Relaxed structures: Ta3NbC2N2

One point defect at a time was put into Ta3NbC2N2: C vacancy; Nb vacancy; Ta-on-Nb antisite. The perfect cell has 32 atoms. Its lattice was held, and the atoms relaxed.

A neutral C vacancy in Ta3NbC2N2 (P-6m2), 32-atom cell, relaxed in r2SCAN:
{"group": "P3m1", "cell": {"a": 5.987, "c": 11.479}, "sites": [["C", "1a", 0, 0, 0.1263], ["C", "3d", 0.0017, 0.5009, 0.8716], ["C", "3d", 0.0025, 0.5013, 0.1284], ["N", "1a", 0, 0, 0.3783], ["N", "1a", 0, 0, 0.6223], ["N", "3d", 0.002, 0.501, 0.6221], ["N", "3d", 0.5003, 0.0007, 0.3784], ["Nb", "1c", "2/3", "1/3", 0], ["Nb", "3d", 0.1705, 0.3411, 0.0026], ["Ta", "1c", "2/3", "1/3", 0.2494], ["Ta", "1c", "2/3", "1/3", 0.4995], ["Ta", "1c", "2/3", "1/3", 0.7517], ["Ta", "3d", 0.1659, 0.3318, 0.2484], ["Ta", "3d", 0.1662, 0.3324, 0.4998], ["Ta", "3d", 0.1697, 0.3394, 0.7491]]}

A neutral C vacancy in Ta3NbC2N2 (P-6m2), 32-atom cell, relaxed in PBEsol:
{"group": "P3m1", "cell": {"a": 5.951, "c": 11.428}, "sites": [["C", "1b", "1/3", "2/3", 0.1261], ["C", "3d", 0.3357, 0.1678, 0.8719], ["C", "3d", 0.336, 0.168, 0.1279], ["N", "1b", "1/3", "2/3", 0.3782], ["N", "1b", "1/3", "2/3", 0.6226], ["N", "3d", 0.3327, 0.1663, 0.3784], ["N", "3d", 0.3356, 0.1678, 0.6222], ["Nb", "1a", 0, 0, 0], ["Nb", "3d", 0.5032, 0.0064, 0.0023], ["Ta", "1a", 0, 0, 0.2497], ["Ta", "1a", 0, 0, 0.4995], ["Ta", "1a", 0, 0, 0.7512], ["Ta", "3d", 0.0009, 0.5005, 0.4999], ["Ta", "3d", 0.0013, 0.5006, 0.2487], ["Ta", "3d", 0.5026, 0.0052, 0.7491]]}

A neutral Nb vacancy in Ta3NbC2N2 (P-6m2), 32-atom cell, relaxed in r2SCAN:
{"group": "P-6m2", "cell": {"a": 5.987, "c": 11.479}, "sites": [["C", "2h", "1/3", "2/3", 0.1264], ["C", "6n", 0.3571, 0.1786, 0.1334], ["N", "2h", "1/3", "2/3", 0.3808], ["N", "6n", 0.3309, 0.1655, 0.3772], ["Nb", "3j", 0.5067, 0.0134, 0], ["Ta", "1b", 0, 0, 0.5], ["Ta", "2g", 0, 0, 0.2353], ["Ta", "3k", 0.5002, 0.0004, 0.5], ["Ta", "6n", 0.0049, 0.5025, 0.2479]]}

A neutral Nb vacancy in Ta3NbC2N2 (P-6m2), 32-atom cell, relaxed in PBEsol:
{"group": "P-6m2", "cell": {"a": 5.951, "c": 11.428}, "sites": [["C", "2h", "1/3", "2/3", 0.1263], ["C", "6n", 0.3564, 0.1782, 0.1322], ["N", "2h", "1/3", "2/3", 0.381], ["N", "6n", 0.3305, 0.1653, 0.3772], ["Nb", "3j", 0.506, 0.012, 0], ["Ta", "1b", 0, 0, 0.5], ["Ta", "2g", 0, 0, 0.2367], ["Ta", "3k", 0.5001, 0.0003, 0.5], ["Ta", "6n", 0.0037, 0.5019, 0.2483]]}

A neutral Ta-on-Nb antisite in Ta3NbC2N2 (P-6m2), 32-atom cell, relaxed in r2SCAN:
{"group": "P-6m2", "cell": {"a": 5.987, "c": 11.479}, "sites": [["C", "2h", "1/3", "2/3", 0.1289], ["C", "6n", 0.3321, 0.1661, 0.1284], ["N", "2h", "1/3", "2/3", 0.3784], ["N", "6n", 0.3334, 0.1667, 0.3785], ["Nb", "3j", 0.0008, 0.5004, 0], ["Ta", "1a", 0, 0, 0], ["Ta", "1b", 0, 0, 0.5], ["Ta", "2g", 0, 0, 0.2484], ["Ta", "3k", 0, 0.5, 0.5], ["Ta", "6n", 0.5002, 0.0003, 0.2483]]}

A neutral Ta-on-Nb antisite in Ta3NbC2N2 (P-6m2), 32-atom cell, relaxed in PBEsol:
{"group": "P-6m2", "cell": {"a": 5.951, "c": 11.428}, "sites": [["C", "2h", "1/3", "2/3", 0.1285], ["C", "6n", 0.3324, 0.1662, 0.1282], ["N", "2h", "1/3", "2/3", 0.3784], ["N", "6n", 0.3334, 0.1667, 0.3785], ["Nb", "3j", 0.0004, 0.5002, 0], ["Ta", "1a", 0, 0, 0], ["Ta", "1b", 0, 0, 0.5], ["Ta", "2g", 0, 0, 0.2489], ["Ta", "3k", 0, 0.5, 0.5], ["Ta", "6n", 0.5001, 0.0002, 0.2487]]}
